Relaxed structures: Y2Sc3N5

A uniaxial stress strained Y2Sc3N5 along [100]. Positive strain is tensile. Indices refer to the conventional cell of the ordered crystal (C2/m). On the cubic axes of the simpler crystal in which Sc and Y aren't told apart, [100] is of the type <332>. The atoms and the rest of the lattice relaxed, so that the only stress is the imposed one.

Y2Sc3N5 (C2/m), -1.6% uniaxial strain along [100], relaxed in PBEsol (VASP):
{"group": "C2/m", "cell": {"a": 10.704, "b": 3.282, "c": 8.021, "beta": 118.92}, "sites": [["N", "2d", 0, 0.5, 0.5], ["N", "4i", 0.0909, 0, 0.8974], ["N", "4i", 0.1955, 0.5, 0.3061], ["Sc", "2b", 0, 0.5, 0], ["Sc", "4i", 0.1008, 0, 0.399], ["Y", "4i", 0.1994, 0.5, 0.7961]]}

Y2Sc3N5 (C2/m), -0.8% uniaxial strain along [100], relaxed in PBEsol (VASP):
{"group": "C2/m", "cell": {"a": 10.791, "b": 3.277, "c": 8.024, "beta": 119.14}, "sites": [["N", "2d", 0, 0.5, 0.5], ["N", "4i", 0.0908, 0, 0.8973], ["N", "4i", 0.1953, 0.5, 0.3058], ["Sc", "2b", 0, 0.5, 0], ["Sc", "4i", 0.1006, 0, 0.3984], ["Y", "4i", 0.1993, 0.5, 0.796]]}

Y2Sc3N5 (C2/m), +0.8% uniaxial strain along [100], relaxed in PBEsol (VASP):
{"group": "C2/m", "cell": {"a": 10.965, "b": 3.266, "c": 8.034, "beta": 119.6}, "sites": [["N", "2d", 0, 0.5, 0.5], ["N", "4i", 0.0908, 0, 0.8971], ["N", "4i", 0.195, 0.5, 0.3052], ["Sc", "2b", 0, 0.5, 0], ["Sc", "4i", 0.1004, 0, 0.3972], ["Y", "4i", 0.1993, 0.5, 0.7956]]}

Y2Sc3N5 (C2/m), +1.6% uniaxial strain along [100], relaxed in PBEsol (VASP):
{"group": "C2/m", "cell": {"a": 11.052, "b": 3.262, "c": 8.041, "beta": 119.85}, "sites": [["N", "2d", 0, 0.5, 0.5], ["N", "4i", 0.0907, 0, 0.897], ["N", "4i", 0.1949, 0.5, 0.305], ["Sc", "2b", 0, 0.5, 0], ["Sc", "4i", 0.1002, 0, 0.3966], ["Y", "4i", 0.1992, 0.5, 0.7954]]}

Y2Sc3N5 (C2/m), +1.6% uniaxial strain along [100], other dimensions held, relaxed in PBEsol (VASP):
{"group": "C2/m", "cell": {"a": 11.052, "b": 3.271, "c": 8.059, "beta": 119.76}, "sites": [["N", "2d", 0, 0.5, 0.5], ["N", "4i", 0.0907, 0, 0.897], ["N", "4i", 0.1949, 0.5, 0.305], ["Sc", "2b", 0, 0.5, 0], ["Sc", "4i", 0.1003, 0, 0.3966], ["Y", "4i", 0.1991, 0.5, 0.7953]]}
